Relaxed structures: InGaPSb

Shear strain was applied to InGaPSb between [0001] and [1-100]. The strain is the decrease of the right angle between them, in hundredths of a radian. Indices refer to the conventional cell of the ordered crystal (P3m1). Only the atoms relaxed in the strained cells.

InGaPSb (P3m1), relaxed in HSE06 (our DFT code):
{"group": "P3m1", "cell": {"a": 4.243, "c": 6.985}, "sites": [["Ga", "1b", "1/3", "2/3", 0.4911], ["In", "1c", "2/3", "1/3", 0.032], ["P", "1b", "1/3", "2/3", 0.1502], ["Sb", "1c", "2/3", "1/3", 0.6267]]}

InGaPSb (P3m1), relaxed in HISS (our DFT code):
{"group": "P3m1", "cell": {"a": 4.213, "c": 6.944}, "sites": [["Ga", "1b", "1/3", "2/3", 0.4911], ["In", "1c", "2/3", "1/3", 0.0318], ["P", "1b", "1/3", "2/3", 0.1504], ["Sb", "1c", "2/3", "1/3", 0.6267]]}

InGaPSb (P3m1), relaxed in PBEsol+D3 (SIESTA):
{"group": "P3m1", "cell": {"a": 4.224, "c": 6.966}, "sites": [["Ga", "1a", 0, 0, 0.5086], ["In", "1c", "2/3", "1/3", 0.9691], ["P", "1a", 0, 0, 0.85], ["Sb", "1c", "2/3", "1/3", 0.3723]]}

InGaPSb (P3m1), +2.25% shear strain between [0001] and [1-100], relaxed in HSE06 (our DFT code):
{"group": "Cm", "cell": {"a": 7.35, "b": 4.243, "c": 6.985, "beta": 91.29}, "sites": [["Ga", "2a", 0.1659, 0.5, 0.5089], ["In", "2a", 0.3359, 0, 0.968], ["P", "2a", 0.1675, 0.5, 0.8498], ["Sb", "2a", 0.3307, 0, 0.3733]]}

InGaPSb (P3m1), +2.25% shear strain between [0001] and [1-100], relaxed in PBEsol (our DFT code):
{"group": "Cm", "cell": {"a": 7.317, "b": 4.224, "c": 6.959, "beta": 91.29}, "sites": [["Ga", "2a", 0.1656, 0.5, 0.5092], ["In", "2a", 0.3363, 0, 0.968], ["P", "2a", 0.1677, 0.5, 0.8497], ["Sb", "2a", 0.3304, 0, 0.3731]]}

InGaPSb (P3m1), +2.25% shear strain between [0001] and [1-100], relaxed in r2SCAN (our DFT code):
{"group": "Cm", "cell": {"a": 7.347, "b": 4.242, "c": 6.991, "beta": 91.29}, "sites": [["Ga", "2a", 0.1658, 0.5, 0.5091], ["In", "2a", 0.3361, 0, 0.9683], ["P", "2a", 0.1676, 0.5, 0.8489], ["Sb", "2a", 0.3305, 0, 0.3737]]}

InGaPSb (P3m1), +2.25% shear strain between [0001] and [1-100], relaxed in HISS (our DFT code):
{"group": "Cm", "cell": {"a": 7.298, "b": 4.213, "c": 6.946, "beta": 91.29}, "sites": [["Ga", "2a", 0.1663, 0.5, 0.5089], ["In", "2a", 0.3356, 0, 0.9683], ["P", "2a", 0.1671, 0.5, 0.8495], ["Sb", "2a", 0.331, 0, 0.3732]]}

InGaPSb (P3m1), +4.5% shear strain between [0001] and [1-100], relaxed in HSE06 (our DFT code):
{"group": "Cm", "cell": {"a": 7.352, "b": 4.243, "c": 6.987, "beta": 92.58}, "sites": [["Ga", "2a", 0.1651, 0.5, 0.5089], ["In", "2a", 0.3386, 0, 0.9682], ["P", "2a", 0.1685, 0.5, 0.8499], ["Sb", "2a", 0.3279, 0, 0.3731]]}

InGaPSb (P3m1), +4.5% shear strain between [0001] and [1-100], relaxed in PBEsol (our DFT code):
{"group": "Cm", "cell": {"a": 7.318, "b": 4.224, "c": 6.96, "beta": 92.58}, "sites": [["Ga", "2a", 0.1647, 0.5, 0.5092], ["In", "2a", 0.3391, 0, 0.9682], ["P", "2a", 0.1688, 0.5, 0.8497], ["Sb", "2a", 0.3274, 0, 0.3729]]}

InGaPSb (P3m1), +4.5% shear strain between [0001] and [1-100], relaxed in r2SCAN (our DFT code):
{"group": "Cm", "cell": {"a": 7.349, "b": 4.242, "c": 6.992, "beta": 92.58}, "sites": [["Ga", "2a", 0.1648, 0.5, 0.5091], ["In", "2a", 0.3389, 0, 0.9684], ["P", "2a", 0.1687, 0.5, 0.849], ["Sb", "2a", 0.3276, 0, 0.3735]]}

InGaPSb (P3m1), +4.5% shear strain between [0001] and [1-100], relaxed in HISS (our DFT code):
{"group": "Cm", "cell": {"a": 7.299, "b": 4.213, "c": 6.947, "beta": 92.58}, "sites": [["Ga", "2a", 0.1654, 0.5, 0.5089], ["In", "2a", 0.3382, 0, 0.9684], ["P", "2a", 0.1681, 0.5, 0.8496], ["Sb", "2a", 0.3282, 0, 0.3731]]}

InGaPSb (P3m1), +6.75% shear strain between [0001] and [1-100], relaxed in HSE06 (our DFT code):
{"group": "Cm", "cell": {"a": 7.354, "b": 4.243, "c": 6.989, "beta": 93.87}, "sites": [["Ga", "2a", 0.1642, 0.5, 0.5089], ["In", "2a", 0.3413, 0, 0.9684], ["P", "2a", 0.1695, 0.5, 0.85], ["Sb", "2a", 0.3249, 0, 0.3727]]}

InGaPSb (P3m1), +6.75% shear strain between [0001] and [1-100], relaxed in PBEsol (our DFT code):
{"group": "Cm", "cell": {"a": 7.321, "b": 4.224, "c": 6.962, "beta": 93.87}, "sites": [["Ga", "2a", 0.1636, 0.5, 0.5091], ["In", "2a", 0.3423, 0, 0.9685], ["P", "2a", 0.1701, 0.5, 0.8499], ["Sb", "2a", 0.324, 0, 0.3725]]}

InGaPSb (P3m1), +6.75% shear strain between [0001] and [1-100], relaxed in r2SCAN (our DFT code):
{"group": "Cm", "cell": {"a": 7.351, "b": 4.242, "c": 6.994, "beta": 93.87}, "sites": [["Ga", "2a", 0.1638, 0.5, 0.5091], ["In", "2a", 0.3418, 0, 0.9687], ["P", "2a", 0.1699, 0.5, 0.8491], ["Sb", "2a", 0.3245, 0, 0.3731]]}

InGaPSb (P3m1), +6.75% shear strain between [0001] and [1-100], relaxed in LDA (GPAW):
{"group": "Cm", "cell": {"a": 7.247, "b": 4.181, "c": 6.901, "beta": 93.87}, "sites": [["Ga", "2a", 0.1639, 0.5, 0.5076], ["In", "2a", 0.342, 0, 0.9693], ["P", "2a", 0.1699, 0.5, 0.8513], ["Sb", "2a", 0.3242, 0, 0.3718]]}

InGaPSb (P3m1), +6.75% shear strain between [0001] and [1-100], relaxed in HISS (our DFT code):
{"group": "Cm", "cell": {"a": 7.302, "b": 4.213, "c": 6.949, "beta": 93.87}, "sites": [["Ga", "2a", 0.1647, 0.5, 0.5089], ["In", "2a", 0.3408, 0, 0.9686], ["P", "2a", 0.1691, 0.5, 0.8497], ["Sb", "2a", 0.3254, 0, 0.3727]]}

InGaPSb (P3m1), +6.75% shear strain between [0001] and [1-100], relaxed in PBEsol+D3 (SIESTA):
{"group": "Cm", "cell": {"a": 7.32, "b": 4.224, "c": 6.97, "beta": 93.87}, "sites": [["Ga", "2a", 0.1627, 0.5, 0.5085], ["In", "2a", 0.3436, 0, 0.9698], ["P", "2a", 0.1711, 0.5, 0.8503], ["Sb", "2a", 0.3226, 0, 0.3714]]}
